Tetragonal MoWPt6Cu4 from first principles

MoWPt6Cu4 was modelled from MoPt3Cu2 (P4/mmm) by replacing 50% of the Mo by W in an ordered pattern.

Method
The geometry is from r2SCAN (VASP, 500 eV cutoff) under symmetry constraints. Values from PBEsol (Quantum ESPRESSO), the machine-learned potential SevenNet-0 and optPBE-vdW (VASP) follow a separate relaxation.

Computing times, on virtual CPUs of a shared Intel Xeon server
Method | k-points | One run
r2SCAN (VASP) | 8×8×8 | not given
PBEsol (Quantum ESPRESSO) | 8×8×8 | 5.3 min on 16 CPUs
optPBE-vdW (VASP) | 8×8×8 | not given
SevenNet-0 | n/a | under 1 s on 1 CPU
One run is the wall time to compute the 12-atom cell from scratch, at fixed geometry with those k-points, plus any analysis of its bands, orbitals and charges, which differs between methods.

optPBE-vdW is a nonlocal van der Waals functional whose exchange was fitted to molecular dimers. The density of states is a broadened average over interpolated bands, and can be 20% or more from the value at the Fermi level itself.

Properties
Property | Method and value
Formation energy (eV/atom) | r2SCAN gives −0.244, PBEsol gives −0.235, SevenNet-0 gives −0.252, optPBE-vdW gives −0.225
Volume per atom (Å³) | r2SCAN gives 14.08, PBEsol gives 13.79, SevenNet-0 gives 14.47, optPBE-vdW gives 14.61
Bulk modulus (GPa) | SevenNet-0 gives 230
Density of states within 0.4 eV of E_F (states/eV per atom) | r2SCAN gives 0.60, PBEsol gives 0.63, optPBE-vdW gives 0.67

It has no band gap in r2SCAN.

Stability
At 0 K, SevenNet-0 finds no imaginary vibration in a supercell of 48 atoms.

Structure
The crystal is tetragonal, I4/mmm (No. 139), with a = 3.930 Å, c = 21.879 Å. Its sites are Cu 4e (0, 0, 0.1711), 4e (0, 0, 0.3291); W 2a (0, 0, 0); Mo 2b (0, 0, 1/2); Pt 4d (0, 1/2, 1/4), 8g (0, 1/2, 0.0872).